Relaxed structures: HfSSe

A uniaxial stress strained HfSSe along [1-100]. Positive strain is tensile. Indices refer to the conventional cell of the ordered crystal (R3m). The atoms and the rest of the lattice relaxed, so that the only stress is the imposed one.

HfSSe (R3m), relaxed in r2SCAN+D3(BJ) (VASP):
{"group": "R3m", "cell": {"a": 3.581, "c": 19.061}, "sites": [["Hf", "3a", 0, 0, 0.9965], ["S", "3a", 0, 0, 0.5846], ["Se", "3a", 0, 0, 0.7529]]}

HfSSe (R3m), relaxed in PBE+D3(BJ) (VASP):
{"group": "R3m", "cell": {"a": 3.564, "c": 18.661}, "sites": [["Hf", "3a", 0, 0, 0.9962], ["S", "3a", 0, 0, 0.5821], ["Se", "3a", 0, 0, 0.7557]]}

HfSSe (R3m), -2.4% uniaxial strain along [1-100], relaxed in r2SCAN+D3(BJ) (VASP):
{"group": "Cm", "cell": {"a": 6.052, "b": 3.614, "c": 6.703, "beta": 108.19}, "sites": [["Hf", "2a", 0.4985, 0.5, 0.9895], ["S", "2a", 0.0804, 0.5, 0.7534], ["Se", "2a", 0.255, 0.5, 0.2591]]}

HfSSe (R3m), -2.4% uniaxial strain along [1-100], relaxed in PBE+D3(BJ) (VASP):
{"group": "Cm", "cell": {"a": 6.025, "b": 3.598, "c": 6.571, "beta": 108.38}, "sites": [["Hf", "2a", 0.4986, 0.5, 0.9888], ["S", "2a", 0.0781, 0.5, 0.7457], ["Se", "2a", 0.2573, 0.5, 0.2676]]}

HfSSe (R3m), -1.2% uniaxial strain along [1-100], relaxed in r2SCAN+D3(BJ) (VASP):
{"group": "Cm", "cell": {"a": 6.127, "b": 3.596, "c": 6.691, "beta": 108.06}, "sites": [["Hf", "2a", 0.4974, 0.5, 0.9895], ["S", "2a", 0.0828, 0.5, 0.7536], ["Se", "2a", 0.2538, 0.5, 0.2589]]}

HfSSe (R3m), -1.2% uniaxial strain along [1-100], relaxed in PBE+D3(BJ) (VASP):
{"group": "Cm", "cell": {"a": 6.099, "b": 3.58, "c": 6.561, "beta": 108.31}, "sites": [["Hf", "2a", 0.4973, 0.5, 0.9887], ["S", "2a", 0.0802, 0.5, 0.7459], ["Se", "2a", 0.2565, 0.5, 0.2674]]}

HfSSe (R3m), +1.2% uniaxial strain along [1-100], relaxed in r2SCAN+D3(BJ) (VASP):
{"group": "Cm", "cell": {"a": 6.275, "b": 3.567, "c": 6.672, "beta": 108.07}, "sites": [["Hf", "2a", 0.4957, 0.5, 0.9893], ["S", "2a", 0.086, 0.5, 0.754], ["Se", "2a", 0.2523, 0.5, 0.2587]]}

HfSSe (R3m), +1.2% uniaxial strain along [1-100], relaxed in PBE+D3(BJ) (VASP):
{"group": "Cm", "cell": {"a": 6.247, "b": 3.55, "c": 6.542, "beta": 108.34}, "sites": [["Hf", "2a", 0.4953, 0.5, 0.9885], ["S", "2a", 0.0837, 0.5, 0.7464], ["Se", "2a", 0.255, 0.5, 0.2671]]}

HfSSe (R3m), +2.4% uniaxial strain along [1-100], relaxed in r2SCAN+D3(BJ) (VASP):
{"group": "Cm", "cell": {"a": 6.35, "b": 3.554, "c": 6.663, "beta": 108.16}, "sites": [["Hf", "2a", 0.4951, 0.5, 0.9892], ["S", "2a", 0.0872, 0.5, 0.7542], ["Se", "2a", 0.2517, 0.5, 0.2586]]}

HfSSe (R3m), +2.4% uniaxial strain along [1-100], relaxed in PBE+D3(BJ) (VASP):
{"group": "Cm", "cell": {"a": 6.322, "b": 3.537, "c": 6.528, "beta": 108.45}, "sites": [["Hf", "2a", 0.4945, 0.5, 0.9884], ["S", "2a", 0.085, 0.5, 0.7464], ["Se", "2a", 0.2545, 0.5, 0.2672]]}

HfSSe (R3m), +2.4% uniaxial strain along [1-100], other dimensions held, relaxed in r2SCAN+D3(BJ) (VASP):
{"group": "Cm", "cell": {"a": 6.35, "b": 3.58, "c": 6.699, "beta": 108.42}, "sites": [["Hf", "2a", 0.4953, 0.5, 0.9892], ["S", "2a", 0.0861, 0.5, 0.7555], ["Se", "2a", 0.2526, 0.5, 0.2572]]}

HfSSe (R3m), +2.4% uniaxial strain along [1-100], other dimensions held, relaxed in PBE+D3(BJ) (VASP):
{"group": "Cm", "cell": {"a": 6.321, "b": 3.564, "c": 6.567, "beta": 108.71}, "sites": [["Hf", "2a", 0.4949, 0.5, 0.9883], ["S", "2a", 0.084, 0.5, 0.748], ["Se", "2a", 0.2551, 0.5, 0.2657]]}
